Relaxed structures: WMoS4

One point defect at a time was put into strained WMoS4: S vacancy (next to 3 W); S vacancy (next to 3 Mo). The perfect cell has 24 atoms. Its lattice was held, and the atoms relaxed.

WMoS4 (P-6m2), under +2.25% of biaxial strain in the (0001) plane, relaxed in PBE+D3(BJ):
{"group": "P-6m2", "cell": {"a": 3.223, "c": 12.03}, "sites": [["Mo", "1a", 0, 0, 0], ["S", "2g", 0, 0, 0.3711], ["S", "2h", "1/3", "2/3", 0.1282], ["W", "1d", "1/3", "2/3", 0.5]]}

A neutral S vacancy (next to 3 W) in WMoS4 (P-6m2), under +2.25% of biaxial strain in the (0001) plane, 24-atom cell, relaxed in PBE+D3(BJ):
{"group": "P3m1", "cell": {"a": 6.445, "c": 12.03}, "sites": [["Mo", "1a", 0, 0, 0.0005], ["Mo", "3d", 0, 0.5, 0.0008], ["S", "1a", 0, 0, 0.6283], ["S", "1c", "2/3", "1/3", 0.1289], ["S", "1c", "2/3", "1/3", 0.8726], ["S", "3d", 0.0062, 0.5031, 0.6273], ["S", "3d", 0.1664, 0.3328, 0.1289], ["S", "3d", 0.1667, 0.3334, 0.8724], ["S", "3d", 0.5011, 0.0022, 0.3711], ["W", "1c", "2/3", "1/3", 0.4997], ["W", "3d", 0.163, 0.3259, 0.4991]]}

A neutral S vacancy (next to 3 Mo) in WMoS4 (P-6m2), under +2.25% of biaxial strain in the (0001) plane, 24-atom cell, relaxed in PBE+D3(BJ):
{"group": "P3m1", "cell": {"a": 6.445, "c": 12.03}, "sites": [["Mo", "1b", "1/3", "2/3", 0.0003], ["Mo", "3d", 0.3309, 0.1655, 0.9993], ["S", "1a", 0, 0, 0.1242], ["S", "1b", "1/3", "2/3", 0.3717], ["S", "1b", "1/3", "2/3", 0.6295], ["S", "3d", 0.0028, 0.5014, 0.8722], ["S", "3d", 0.333, 0.1665, 0.6295], ["S", "3d", 0.3332, 0.1666, 0.3716], ["S", "3d", 0.5032, 0.0063, 0.1274], ["W", "1a", 0, 0, 0.5005], ["W", "3d", 0.5, 0.0001, 0.5006]]}
